Relaxed structures: Sn2GeSi

In Sn2GeSi, every Si atom was replaced by C or Pb. Each began in the structure of Sn2GeSi, and the atoms and the lattice relaxed within its symmetry.

Sn2GeC (Pm), relaxed in PBE (GPAW):
{"group": "Pm", "cell": {"a": 6.489, "b": 3.627, "c": 11.365, "beta": 97.61}, "sites": [["C", "1a", 0.3548, 0, 0.684], ["C", "1b", 0.5908, 0.5, 0.9375], ["C", "1b", 0.8029, 0.5, 0.912], ["Ge", "1a", 0.6365, 0, 0.6385], ["Ge", "1a", 0.8788, 0, 0.2263], ["Ge", "1b", 0.8495, 0.5, 0.7359], ["Sn", "1a", 0.3908, 0, 0.8791], ["Sn", "1a", 0.5845, 0, 0.3955], ["Sn", "1a", 0.9998, 0, 0.9899], ["Sn", "1b", 0.1784, 0.5, 0.6145], ["Sn", "1b", 0.1919, 0.5, 0.3504], ["Sn", "1b", 0.5413, 0.5, 0.1366]]}
